Al2PSbO8 (Cmmm)

Al2PSbO8 was derived from Al2BiSbO8 (Cmmm) by replacing Bi by P.

Our DFT code relaxed the cell in HSE06, with our DFT code's soft PAW datasets, plane waves to 420 eV, Gaussian smearing of 0.02 eV. That geometry also served for RPA@r2SCAN (VASP). A copy was also relaxed with r2SCAN (our DFT code).

Computing times, on virtual CPUs of a shared AMD EPYC server
Method | k-points | One run
HSE06 (our DFT code) | 6×6×4 | 62 s on 2 CPUs
r2SCAN (our DFT code) | 6×6×4 | 28 s on 1 CPU
MGGAC (VASP) | 6×6×4 | not given
r2SCAN+rVV10 (VASP) | 6×6×4 | not given
MN12-SX (VASP) | 3×3×2 | not given
RPA@r2SCAN (VASP) | n/a | not given
One run is the wall time to compute the 12-atom cell from scratch, at fixed geometry with those k-points, plus any analysis of its bands, orbitals and charges, which differs between methods. The RPA's time for a cell covers about twenty starts of its program, on the primitive cell and several k-meshes, which count as one run.

Spin-orbit coupling is left out of the properties listed below, though the crystal holds Sb. The formation energy's elemental references include orthorhombic P. The RPA's numerical error is about 5 meV per atom in a crystal with a clear gap and 15 in one without, or at times three times that, so it doesn't resolve smaller differences.

The crystal is orthorhombic (Cmmm). Its primitive cell in extended XYZ format, in Å:
12
Lattice="3.0247 -3.1417 0 3.0247 3.1417 0 0 0 5.6957" pbc="T T T"
O 1.724 0 0
O 4.326 0 0
O 1.902 0 2.848
O 4.147 0 2.848
O 3.025 -1.958 1.255
O 3.025 1.958 4.441
O 3.025 1.958 1.255
O 3.025 -1.958 4.441
Al 3.025 0 1.348
Al 3.025 0 4.348
Sb 0 0 2.848
P 0 0 0

Al has 6 O at 1.87 to 1.96 Å; Sb has 6 O at 1.90 to 1.98 Å; P has 6 O at 1.72 Å.

Property | Method and value
Band gap (eV) | HSE06 gives 4.15, r2SCAN gives 2.85
Formation energy (eV/atom) | HSE06 gives −2.256, r2SCAN gives −2.397, RPA@r2SCAN gives −2.443
Volume per atom (Å³) | HSE06 gives 9.02, r2SCAN gives 9.07
Harmonic-mean electron mass (m_e) | r2SCAN gives 0.359
Harmonic-mean hole mass (m_e) | r2SCAN gives 1.46

In HSE06 the gap is direct. The cohesive energies that follow leave out zero-point motion and spin-orbit coupling. Auxiliary-field quantum Monte Carlo (AFQMC, in our DFT code with VASP) gives a cohesive energy of 5.37 ± 0.07 eV/atom at the HSE06 geometry, while PBEsol gives 5.73, r2SCAN gives 5.35, Hartree-Fock gives 3.19 and the RPA on Hartree-Fock's orbitals gives 4.93.

At 0 K, HSE06 finds no imaginary vibration at the zone centre.